Crystal record: Zr2TaVNb12 (Imm2)

Zr2TaVNb12 was modelled from ZrTaNb6 (Amm2) by replacing 50% of the Ta by V in an ordered pattern.

Method
Our DFT code relaxed the cell in r2SCAN, with our DFT code's soft PAW datasets, plane waves to 500 eV, Gaussian smearing of 0.1 eV. That geometry also served for the hybrid HSE06 (our DFT code). A copy was also relaxed with PBEsol (our DFT code) and the machine-learned potential MACE-MPA-0.

Computing times, on virtual CPUs of a shared AMD EPYC server
Method | k-points | One run
r2SCAN (our DFT code) | 6×6×6 | 2.6 min on 2 CPUs
r2SCAN (GPAW) | 6×6×6 | not given
PBEsol (our DFT code) | 6×6×6 | 2.7 min on 1 CPU
OFR2 (VASP) | 6×6×6 | not given
r2SCAN+SOC (our DFT code) | 6×6×6 | 2.5 min on 6 CPUs
HSE06 (our DFT code) | 6×6×6 | 1.7 min on 16 CPUs
MACE-MPA-0 | n/a | under 1 s on 1 CPU
One run is the wall time to compute the 16-atom cell from scratch, at fixed geometry with those k-points, plus any analysis of its bands, orbitals and charges, which differs between methods.

HSE06 tends to make a metal's bands too wide and its moments too large, so a GGA is often nearer to measurement. The density of states is a broadened average over interpolated bands, and can be 20% or more from the value at the Fermi level itself.

Structure
Orthorhombic, Imm2 (No. 44), with a = 6.691 Å, b = 9.201 Å, c = 9.501 Å
Zr 4d (0, 0.252, 0.000)
Nb 4d (0, 0.252, 0.492), 2a (0, 0, 0.751), 2b (1/2, 0, 0.247), 8e (0.250, 0.245, 0.246), 4c (0.229, 0, 0.493), 4c (0.259, 0, 0.996)
V 2a (0, 0, 0.239)
Ta 2b (0, 1/2, 0.240)

Properties
Property | r2SCAN | HSE06 | PBEsol | MACE-MPA-0
Formation energy (eV/atom) | 0.068 | n/a | 0.059 | 0.052
Volume per atom (Å³) | 18.28 | n/a | 17.71 | 18.54
Bulk modulus (GPa) | n/a | n/a | 167 | 144
Density of states within 0.4 eV of E_F (states/eV per atom) | 1.40 | 1.19 | 1.46 | n/a
Shear modulus (GPa) | n/a | n/a | 30 | 14
Debye temperature from elasticity (K) | n/a | n/a | 238 | 163

It has no band gap in r2SCAN, and the states at the Fermi level are mainly Nb d. It has none in HSE06 either.

Stability
At 0 K, PBEsol finds no imaginary vibration at the zone centre. In r2SCAN it is unstable against its elements.